Crystal record: AgGaAl5 (P4/mmm)

The starting structure is a calculated one from the Alexandria database (agm005790596).

Structure relaxed by r2SCAN in our DFT code. Relaxed separately: the hybrid HSE06 (our DFT code) and PBEsol (our DFT code).

Computing times, on virtual CPUs of a shared AMD EPYC server
Method | k-points | One run
r2SCAN (our DFT code) | 9×9×5 | 26 s on 1 CPU
r2SCAN (GPAW) | 9×9×5 | not given
PBEsol (our DFT code) | 9×9×5 | 17 s on 1 CPU
LAK (VASP) | 9×9×5 | not given
HSE06 (our DFT code) | 7×7×4 | 42 s on 2 CPUs
HISS+SOC (our DFT code) | 7×7×4 | 89 s on 8 CPUs
One run is the wall time to compute the 7-atom cell from scratch, at fixed geometry with those k-points, plus any analysis of its bands, orbitals and charges, which differs between methods.

The resistivity is only the part that phonons cause in a perfect, ordered crystal, by the Boltzmann equation with harmonic phonons and no thermal expansion. In tests, half of 74 compounds measured 1.1 to 2 times r2SCAN's value, or 1.2 to 2.1 times PBEsol's, in part from their defects. A quarter measured more, carbides often several times as much, and a few about a third less than was computed. The mean over directions is the inverse of the mean conductivity, and is near a polycrystal's value. HSE06 tends to make a metal's bands too wide and its moments too large, so a GGA is often nearer to measurement. The density of states is a broadened average over interpolated bands, and can be 20% or more from the value at the Fermi level itself.

data_AgGaAl5
_symmetry_space_group_name_H-M 'P4/mmm'
_symmetry_Int_Tables_number 123
_cell_length_a 3.957
_cell_length_b 3.957
_cell_length_c 7.829
_cell_angle_alpha 90
_cell_angle_beta 90
_cell_angle_gamma 90
loop_
_atom_site_label
_atom_site_fract_x
_atom_site_fract_y
_atom_site_fract_z
Al1 0.5 0.5 0.5
Al2 0 0.5 0.2349
Ga1 0 0 0.5
Ag1 0 0 0

At 0 K, PBEsol finds no imaginary vibration in a supercell of 504 atoms. In r2SCAN it is unstable against its elements.

Property | r2SCAN | HSE06 | PBEsol
Formation energy (eV/atom) | 0.088 | 0.072 | 0.046
Volume per atom (Å³) | 17.51 | 17.82 | 17.50
Resistivity from phonons at 300 K (mean over directions), in μΩ cm | n/a | n/a | 9.25
Bulk modulus (GPa) | n/a | 74 | 78
Density of states at E_F (states/eV per atom) | 0.37 | 0.35 | 0.38

It has no band gap in r2SCAN. It has none in HSE06 or HISS+SOC either. With 13×13×6 k-points in place of 9×9×5, r2SCAN gives a density of states at E_F of 0.40 states/eV per atom.